Relaxed structures: RuSbAs

One point defect at a time was put into strained RuSbAs: As vacancy; Sb-on-As antisite; Sb vacancy. The perfect cell has 24 atoms. Its lattice was held, and the atoms relaxed.

RuSbAs (Pmn21), under -1% of biaxial strain in the (010) plane (on the ordered crystal's own axes), relaxed in PBE (VASP):
{"group": "Pmn2_1", "cell": {"a": 3.092, "b": 6.527, "c": 5.693}, "sites": [["As", "2a", 0, 0.6072, 0.1805], ["Ru", "2a", 0, 0.267, 0.99], ["Sb", "2a", 0, 0.8861, 0.8295]]}

A neutral As vacancy in RuSbAs (Pmn21), under -1% of biaxial strain in the (010) plane (on the ordered crystal's own axes), 24-atom cell, relaxed in PBE (VASP):
23
Lattice="-5.6932 -6.1843 0 -5.6932 6.1843 0 -5.6932 0 -6.5274" pbc="T T T"
Sb -12.393 -3.083 -5.779
Sb -12.355 0.022 -5.78
Sb -6.7 -0.009 -5.779
Sb -12.355 3.07 -5.78
Ru -8.66 -4.638 -4.866
Ru -8.612 -1.56 -4.762
Ru -8.612 4.653 -4.762
Ru -8.609 1.546 -4.745
As -10.378 -3.098 -3.989
As -4.685 0.005 -3.989
As -10.359 0.015 -3.917
As -10.359 3.077 -3.917
As -7.497 1.546 -2.557
As -7.493 -1.594 -2.548
As -7.493 4.686 -2.548
Ru -5.738 0.025 -1.759
Ru -5.738 3.067 -1.759
Ru -5.732 -3.012 -1.695
Ru -11.426 -0.08 -1.695
Sb -3.631 1.546 -0.927
Sb -9.544 1.546 -0.756
Sb -9.537 -1.545 -0.729
Sb -3.844 -1.547 -0.729

A neutral Sb-on-As antisite in RuSbAs (Pmn21), under -1% of biaxial strain in the (010) plane (on the ordered crystal's own axes), 24-atom cell, relaxed in PBE (VASP):
24
Lattice="-5.6932 -6.1843 0 -5.6932 6.1843 0 -5.6932 0 -6.5274" pbc="T T T"
Sb -12.346 -3.091 -5.783
Sb -12.369 -0.003 -5.788
Sb -6.653 -0.001 -5.783
Sb -12.369 3.095 -5.788
Ru -8.644 -4.638 -4.863
Ru -8.593 -1.542 -4.793
Ru -8.594 1.546 -4.768
Ru -8.593 4.634 -4.793
As -10.366 -3.089 -3.97
As -10.35 -0.01 -3.956
As -4.673 -0.003 -3.97
As -10.35 3.102 -3.956
Sb -7.559 -4.638 -2.558
As -7.504 -1.539 -2.568
As -7.505 1.546 -2.569
As -7.504 4.632 -2.568
Ru -5.691 -3.043 -1.724
Ru -11.384 -0.049 -1.724
Ru -5.76 0 -1.742
Ru -5.76 3.092 -1.742
Sb -9.506 1.546 -0.788
Sb -9.488 -1.567 -0.745
Sb -3.794 -1.525 -0.745
Sb -3.91 1.546 -0.644

A neutral Sb vacancy in RuSbAs (Pmn21), under -1% of biaxial strain in the (010) plane (on the ordered crystal's own axes), 24-atom cell, relaxed in PBE (VASP):
23
Lattice="-5.6932 -6.1843 0 -5.6932 6.1843 0 -5.6932 0 -6.5274" pbc="T T T"
Sb -12.37 -3.102 -5.769
Sb -12.345 0.003 -5.819
Sb -6.677 0.01 -5.769
Sb -12.345 3.089 -5.819
Ru -8.594 -1.547 -4.783
Ru -8.594 4.639 -4.783
Ru -8.591 -4.638 -4.724
Ru -8.594 1.546 -4.685
As -10.371 -3.068 -3.951
As -4.678 -0.024 -3.951
As -10.338 -0.012 -3.938
As -10.338 3.104 -3.938
As -7.292 -4.638 -2.734
As -7.523 -1.562 -2.565
As -7.523 4.654 -2.565
As -7.5 1.546 -2.541
Ru -5.833 -0.079 -1.79
Ru -5.833 3.171 -1.79
Ru -5.766 -3.114 -1.726
Ru -11.459 0.022 -1.726
Sb -9.528 -1.716 -0.743
Sb -3.835 -1.377 -0.743
Sb -9.517 1.546 -0.729
